Crystal record: AgInGeTeS3 (P1)

AgInGeTeS3 was derived from AgInGeS4 (I-4) by replacing 25% of the S by Te in an ordered pattern.

We optimised the atoms and lattice with plane-wave PBEsol in our DFT code. We then ran G0W0@PBEsol (VASP) on the result.

Computing times, on virtual CPUs of a shared AMD EPYC server
Method | k-points | One run
PBEsol (our DFT code) | 6×6×6 | 2.2 min on 1 CPU
r2SCAN (our DFT code) | 6×6×6 | 1.8 min on 1 CPU
HSE06 (our DFT code) | 3×3×3 | 87 s on 1 CPU
LC-ωPBE (our DFT code) | 3×3×3 | 2.6 min on 1 CPU
G0W0@PBEsol (VASP) | 3×3×3 | not given
evGW0@r2SCAN (VASP) | 2×2×2 | not given
One run is the wall time to compute the 7-atom cell from scratch, at fixed geometry with those k-points, plus any analysis of its bands, orbitals and charges, which differs between methods.

The G0W0@PBEsol gap is rough, as its basis and k-mesh aren't fully converged. Spin-orbit coupling is left out of the properties listed below, though the crystal holds Te. The formation energy's elemental references include the S8 molecule.

The crystal is triclinic (P1). Its primitive cell in JSON:
{"lattice_angstrom": [[-3.2058, 2.9159, 5.2516], [2.9453, -3.0618, 5.1838], [3.0608, 2.9151, -5.3394]], "species": ["Te", "S", "S", "S", "Ge", "Ag", "In"], "fractional": [[0.0663, 0.5753, 0.9535], [0.3829, 0.4234, 0.5254], [0.6163, 0.1104, 0.9825], [0.9209, 0.8742, 0.5137], [0.2556, 0.7566, 0.5202], [0.0029, 0.0135, 0.003], [0.5052, 0.4965, 0.0017]]}

At 0 K, PBEsol finds no imaginary vibration at the zone centre. Its PBEsol energy of mixing from AgInGeS4 and AgInGeTe4 in the I-4 structure is +11 meV/atom.

Band gap (eV): PBEsol gives 1.24, G0W0@PBEsol gives 2.14
Formation energy (eV/atom): PBEsol gives −0.322
Volume per atom (Å³): PBEsol gives 26.07
Bulk modulus (GPa): PBEsol gives 32

In PBEsol the gap is nearly direct; the valence edge is mainly Te p and S p. The self-consistent evGW0@r2SCAN in the program VASP gives a band gap of 2.47 eV. LC-ωPBE typically makes a semiconductor's gap 4.5 eV too wide. The hybrid LC-ωPBE in our DFT code disagrees on the band gap, giving 7.01 eV. The machine-learned potential PET-OMat-S disagrees on the volume per atom, giving 27.98 Å³.